Relaxed structures: C14H8AuP6O2

In C14H8AuP6O2 at 3 GPa, every P atom was replaced by As, Sb or Bi. Each began in the structure of C14H8AuP6O2, and the atoms and the lattice relaxed at 3 GPa within its symmetry.

C14H8AuP6O2 (P-1), at 3 GPa, relaxed in HSE06+D3(BJ):
{"group": "P-1", "cell": {"a": 4.41, "b": 6.43, "c": 12.978, "alpha": 102.42, "beta": 93.27, "gamma": 106.26}, "sites": [["Au", "1g", 0, 0.5, 0.5], ["C", "2i", 0.0298, 0.3749, 0.2416], ["C", "2i", 0.0571, 0.2295, 0.1482], ["C", "2i", 0.157, 0.4771, 0.7544], ["C", "2i", 0.219, 0.0746, 0.1431], ["C", "2i", 0.2565, 0.4199, 0.8404], ["C", "2i", 0.3349, 0.017, 0.234], ["C", "2i", 0.3409, 0.1255, 0.3359], ["H", "2i", 0.0654, 0.7593, 0.9243], ["H", "2i", 0.2468, 0.983, 0.066], ["H", "2i", 0.418, 0.067, 0.4018], ["H", "2i", 0.4187, 0.8718, 0.2212], ["O", "2i", 0.2942, 0.1403, 0.6011], ["P", "2i", 0.2505, 0.377, 0.3584], ["P", "2i", 0.2738, 0.3715, 0.6247], ["P", "2i", 0.3298, 0.3369, 0.9442]]}

C14H8AuAs6O2 (P-1), at 3 GPa, relaxed in rVV10:
{"group": "P-1", "cell": {"a": 5.48, "b": 5.663, "c": 13.334, "alpha": 79.08, "beta": 80.22, "gamma": 76.12}, "sites": [["As", "2i", 0.2186, 0.3203, 0.3732], ["As", "2i", 0.281, 0.9168, 0.638], ["As", "2i", 0.3298, 0.6431, 0.048], ["Au", "1b", 0, 0, 0.5], ["C", "2i", 0.0655, 0.846, 0.7637], ["C", "2i", 0.0895, 0.9436, 0.8499], ["C", "2i", 0.1125, 0.3045, 0.2309], ["C", "2i", 0.2312, 0.422, 0.1497], ["C", "2i", 0.2341, 0.1127, 0.8516], ["C", "2i", 0.3596, 0.2389, 0.7631], ["C", "2i", 0.3809, 0.1947, 0.6648], ["H", "2i", 0.0251, 0.1169, 0.0788], ["H", "2i", 0.2386, 0.1667, 0.9254], ["H", "2i", 0.4432, 0.3856, 0.7757], ["H", "2i", 0.483, 0.2988, 0.6013], ["O", "2i", 0.1566, 0.6169, 0.3895]]}

C14H8AuAs6O2 (P-1), at 3 GPa, relaxed in r2SCAN+D3(BJ):
{"group": "P-1", "cell": {"a": 5.096, "b": 5.837, "c": 13.474, "alpha": 77.67, "beta": 79.4, "gamma": 74.03}, "sites": [["As", "2i", 0.2254, 0.3094, 0.3789], ["As", "2i", 0.2747, 0.9357, 0.6368], ["As", "2i", 0.3257, 0.6367, 0.0522], ["Au", "1b", 0, 0, 0.5], ["C", "2i", 0.0561, 0.8415, 0.759], ["C", "2i", 0.0859, 0.9192, 0.8464], ["C", "2i", 0.1272, 0.3039, 0.2395], ["C", "2i", 0.2374, 0.079, 0.8505], ["C", "2i", 0.2442, 0.426, 0.1576], ["C", "2i", 0.3568, 0.2195, 0.7642], ["C", "2i", 0.3712, 0.1981, 0.6654], ["H", "2i", 0.0302, 0.1503, 0.083], ["H", "2i", 0.25, 0.1139, 0.9249], ["H", "2i", 0.4369, 0.3611, 0.7789], ["H", "2i", 0.4614, 0.3146, 0.603], ["O", "2i", 0.175, 0.5869, 0.3995]]}

C14H8AuSb6O2 (P-1), at 3 GPa, relaxed in rVV10:
{"group": "P-1", "cell": {"a": 4.34, "b": 7.345, "c": 13.868, "alpha": 99.88, "beta": 94.68, "gamma": 106.91}, "sites": [["Au", "1f", 0.5, 0, 0.5], ["C", "2i", 0.0149, 0.6399, 0.1713], ["C", "2i", 0.0229, 0.1309, 0.1422], ["C", "2i", 0.1971, 0.239, 0.3258], ["C", "2i", 0.2354, 0.2407, 0.2248], ["C", "2i", 0.283, 0.768, 0.1956], ["C", "2i", 0.2857, 0.0075, 0.8603], ["C", "2i", 0.419, 0.0865, 0.784], ["H", "2i", 0.1008, 0.1475, 0.0705], ["H", "2i", 0.4317, 0.2733, 0.3719], ["H", "2i", 0.4334, 0.0591, 0.9334], ["H", "2i", 0.4634, 0.3416, 0.2122], ["O", "2i", 0.238, 0.4589, 0.5431], ["Sb", "2i", 0.1146, 0.0235, 0.6421], ["Sb", "2i", 0.2347, 0.5663, 0.4157], ["Sb", "2i", 0.2618, 0.5832, 0.9489]]}

C14H8AuSb6O2 (P-1), at 3 GPa, relaxed in r2SCAN+D3(BJ):
{"group": "P-1", "cell": {"a": 4.226, "b": 7.251, "c": 13.983, "alpha": 77.26, "beta": 85.49, "gamma": 73.2}, "sites": [["Au", "1f", 0.5, 0, 0.5], ["C", "2i", 0.019, 0.7496, 0.2291], ["C", "2i", 0.0602, 0.7487, 0.3298], ["C", "2i", 0.1194, 0.8639, 0.1487], ["C", "2i", 0.2935, 0.0043, 0.1472], ["C", "2i", 0.3452, 0.0846, 0.2226], ["C", "2i", 0.3622, 0.6364, 0.8327], ["C", "2i", 0.4981, 0.2345, 0.1992], ["H", "2i", 0.0554, 0.8498, 0.0776], ["H", "2i", 0.1109, 0.3523, 0.7837], ["H", "2i", 0.1552, 0.2779, 0.6278], ["H", "2i", 0.3941, 0.0566, 0.0757], ["O", "2i", 0.2215, 0.5416, 0.5411], ["Sb", "2i", 0.1017, 0.0148, 0.3608], ["Sb", "2i", 0.3169, 0.4147, 0.9518], ["Sb", "2i", 0.3264, 0.4314, 0.4187]]}

C14H8AuSb6O2 (P-1), at 3 GPa, relaxed in HSE06+D3(BJ):
{"group": "P-1", "cell": {"a": 4.172, "b": 7.3, "c": 13.68, "alpha": 77.22, "beta": 85.24, "gamma": 74.21}, "sites": [["Au", "1f", 0.5, 0, 0.5], ["C", "2i", 0.0307, 0.7455, 0.2243], ["C", "2i", 0.0721, 0.7387, 0.3287], ["C", "2i", 0.1259, 0.8645, 0.144], ["C", "2i", 0.3, 0.0069, 0.1448], ["C", "2i", 0.3385, 0.0861, 0.2225], ["C", "2i", 0.3615, 0.6351, 0.8305], ["C", "2i", 0.4967, 0.2362, 0.2014], ["H", "2i", 0.0609, 0.8542, 0.0707], ["H", "2i", 0.099, 0.3563, 0.7899], ["H", "2i", 0.1566, 0.2822, 0.6316], ["H", "2i", 0.4107, 0.0591, 0.0729], ["O", "2i", 0.2236, 0.5387, 0.5427], ["Sb", "2i", 0.1, 0.0026, 0.3632], ["Sb", "2i", 0.3133, 0.4144, 0.9524], ["Sb", "2i", 0.3178, 0.4365, 0.4161]]}

C14H8AuBi6O2 (P-1), at 3 GPa, relaxed in rVV10:
{"group": "P-1", "cell": {"a": 4.592, "b": 7.388, "c": 13.52, "alpha": 102.73, "beta": 94.87, "gamma": 107.13}, "sites": [["Au", "1g", 0, 0.5, 0.5], ["Bi", "2i", 0.176, 0.8633, 0.4073], ["Bi", "2i", 0.3133, 0.6316, 0.0606], ["Bi", "2i", 0.45, 0.4237, 0.3479], ["C", "2i", 0.0268, 0.9875, 0.7843], ["C", "2i", 0.0977, 0.1211, 0.3175], ["C", "2i", 0.1105, 0.0165, 0.1284], ["C", "2i", 0.1111, 0.5811, 0.8112], ["C", "2i", 0.1622, 0.5419, 0.207], ["C", "2i", 0.3934, 0.7006, 0.8063], ["C", "2i", 0.4054, 0.1388, 0.1217], ["H", "2i", 0.0238, 0.0853, 0.9433], ["H", "2i", 0.0758, 0.8742, 0.6321], ["H", "2i", 0.2612, 0.092, 0.7958], ["H", "2i", 0.4797, 0.1023, 0.047], ["O", "2i", 0.3092, 0.0928, 0.5502]]}

C14H8AuBi6O2 (P-1), at 3 GPa, relaxed in r2SCAN+D3(BJ):
{"group": "P-1", "cell": {"a": 4.504, "b": 7.323, "c": 13.347, "alpha": 101.75, "beta": 95.8, "gamma": 106.46}, "sites": [["Au", "1g", 0, 0.5, 0.5], ["Bi", "2i", 0.1746, 0.8637, 0.4096], ["Bi", "2i", 0.3129, 0.6291, 0.0592], ["Bi", "2i", 0.4525, 0.4179, 0.3486], ["C", "2i", 0.0245, 0.9885, 0.7822], ["C", "2i", 0.1086, 0.1175, 0.3207], ["C", "2i", 0.1095, 0.5835, 0.8113], ["C", "2i", 0.1097, 0.0162, 0.1302], ["C", "2i", 0.1663, 0.5366, 0.2049], ["C", "2i", 0.3925, 0.7021, 0.8043], ["C", "2i", 0.4075, 0.138, 0.1237], ["H", "2i", 0.0266, 0.0839, 0.9416], ["H", "2i", 0.069, 0.8725, 0.6307], ["H", "2i", 0.2611, 0.0907, 0.7928], ["H", "2i", 0.4843, 0.102, 0.0496], ["O", "2i", 0.3085, 0.0871, 0.5494]]}

C14H8AuBi6O2 (P-1), at 3 GPa, relaxed in HSE06+D3(BJ):
{"group": "P-1", "cell": {"a": 4.461, "b": 7.252, "c": 13.311, "alpha": 102.2, "beta": 95.94, "gamma": 106.1}, "sites": [["Au", "1g", 0, 0.5, 0.5], ["Bi", "2i", 0.1769, 0.8624, 0.4092], ["Bi", "2i", 0.3127, 0.6306, 0.0582], ["Bi", "2i", 0.4557, 0.4151, 0.3506], ["C", "2i", 0.0227, 0.9905, 0.7825], ["C", "2i", 0.1078, 0.5798, 0.8108], ["C", "2i", 0.109, 0.0162, 0.1299], ["C", "2i", 0.1136, 0.1145, 0.3215], ["C", "2i", 0.1667, 0.5403, 0.2032], ["C", "2i", 0.3924, 0.7003, 0.8029], ["C", "2i", 0.409, 0.1399, 0.1241], ["H", "2i", 0.0303, 0.0824, 0.9429], ["H", "2i", 0.0666, 0.8741, 0.6305], ["H", "2i", 0.2606, 0.0932, 0.7933], ["H", "2i", 0.4863, 0.1041, 0.0496], ["O", "2i", 0.3075, 0.0847, 0.5501]]}
